Relaxed structures: YAlO3

In YAlO3, a fraction x of the Y atoms was replaced by In. Every composition used one cell of 10 atoms with 2 of these sites, and the atoms and the lattice relaxed.

YAlO3 (R-3c), relaxed in LDA (ABINIT):
{"group": "R-3c", "cell": {"a": 5.198, "c": 12.437}, "sites": [["Al", "6b", 0, 0, 0], ["O", "18e", 0, 0.4266, 0.25], ["Y", "6a", 0, 0, 0.25]]}

YAlO3 (R-3c), relaxed in r2SCAN (GPAW):
{"group": "R-3c", "cell": {"a": 5.268, "c": 12.653}, "sites": [["Al", "6b", 0, 0, 0], ["O", "18e", 0, 0.4246, 0.25], ["Y", "6a", 0, 0, 0.25]]}

YInAl2O6 (R32), relaxed in LDA (ABINIT):
{"group": "R32", "cell": {"a": 5.162, "c": 12.56}, "sites": [["Al", "6c", 0, 0, 0.2478], ["In", "3a", 0, 0, 0], ["O", "9d", 0, 0.4039, 0], ["O", "9e", 0, 0.5795, 0.5], ["Y", "3b", 0, 0, 0.5]]}

YInAl2O6 (R32), relaxed in r2SCAN (GPAW):
{"group": "R32", "cell": {"a": 5.227, "c": 12.761}, "sites": [["Al", "6c", 0, 0, 0.2478], ["In", "3a", 0, 0, 0], ["O", "9d", 0, 0.4023, 0], ["O", "9e", 0, 0.581, 0.5], ["Y", "3b", 0, 0, 0.5]]}

YInAl2O6 (R32), relaxed in PBE (CP2K):
{"group": "R32", "cell": {"a": 5.28, "c": 12.908}, "sites": [["Al", "6c", 0, 0, 0.2475], ["In", "3a", 0, 0, 0], ["O", "9d", 0, 0.4049, 0], ["O", "9e", 0, 0.5816, 0.5], ["Y", "3b", 0, 0, 0.5]]}
